Computed properties of Al3Co4Si4 (I-43m)

Al3Co4Si4 was modelled from Mg3Co4Si4 (I-43m) by replacing Mg by Al.

Method
VASP relaxed the cell in r2SCAN, with PBE PAW potentials (Al, Si, Co), a 450 eV cutoff, Gaussian smearing of 0.1 eV. That geometry also served for the hybrid HSE06 (VASP). A copy was also relaxed with PBEsol (VASP) and the machine-learned potential MACE-MPA-0.

Computing times, on virtual CPUs of a shared Intel Xeon server
Method | k-points | One run
r2SCAN (VASP) | 6×6×6 | not given
r2SCAN (GPAW) | 6×6×6 | 3.2 min on 4 CPUs
PBEsol (VASP) | 6×6×6 | not given
MS-B86bl (VASP) | 6×6×6 | not given
MS2 (VASP) | 6×6×6 | not given
HSE06 (VASP) | 6×6×6 | not given
MACE-MPA-0 | n/a | under 1 s on 1 CPU
PBEsol+DMFT (w2dynamics) | 10×10×10 | not given
One run is the wall time to compute the 11-atom cell from scratch, at fixed geometry with those k-points, plus any analysis of its bands, orbitals and charges, which differs between methods. HSE06 (VASP) takes its exact exchange from every second k-point along each axis. DMFT's k-points and times are for primitive cells, which can have fewer atoms, and one run covers its bands and all the iterations of its loop.

A machine-learned potential finds that this structure, once disturbed, distorts and gains at least 220 meV per atom. The properties listed below are for a state with no moment on Co. HSE06 tends to make a metal's bands too wide and its moments too large, so a GGA is often nearer to measurement. The density of states is a broadened average over interpolated bands, and can be 20% or more from the value at the Fermi level itself.

Properties
Formation energy (eV/atom): r2SCAN gives −0.045, PBEsol gives −0.218, MACE-MPA-0 gives −0.146
Volume per atom (Å³): r2SCAN gives 13.89, PBEsol gives 13.89, MACE-MPA-0 gives 14.03
Density of states within 0.4 eV of E_F (states/eV per atom): r2SCAN gives 0.33, HSE06 gives 0.22, PBEsol gives 0.40
Highest phonon at Γ (cm⁻¹): PBEsol gives 582, MACE-MPA-0 gives 543

It has no band gap in r2SCAN, and the states at the Fermi level are mainly Co d. It has none in HSE06 either. Dynamical mean-field theory (PBEsol+DMFT in w2dynamics; U = 7.3 eV and J = 0.88 eV on Co d) describes the paramagnet at 600 K. Such results depend on U and J. The paramagnet is a Fermi liquid. It has a mass enhancement of 1.2 and no large unscreened d moment.

Stability
At 0 K, PBEsol finds it unstable against strain.

Structure
The crystal is cubic (I-43m). Its primitive cell in fractional coordinates:
a, b, c = 5.834, 5.834, 5.834 Å; α, β, γ = 109.47°, 109.47°, 109.47°
Al 0.5 0.5 0
Al 0.5 0 0.5
Al 0 0.5 0.5
Si 0.6235 0 0
Si 0 0.6235 0
Si 0.3765 0.3765 0.3765
Si 0 0 0.6235
Co 0.2684 0 0
Co 0 0.2684 0
Co 0.7316 0.7316 0.7316
Co 0 0 0.2684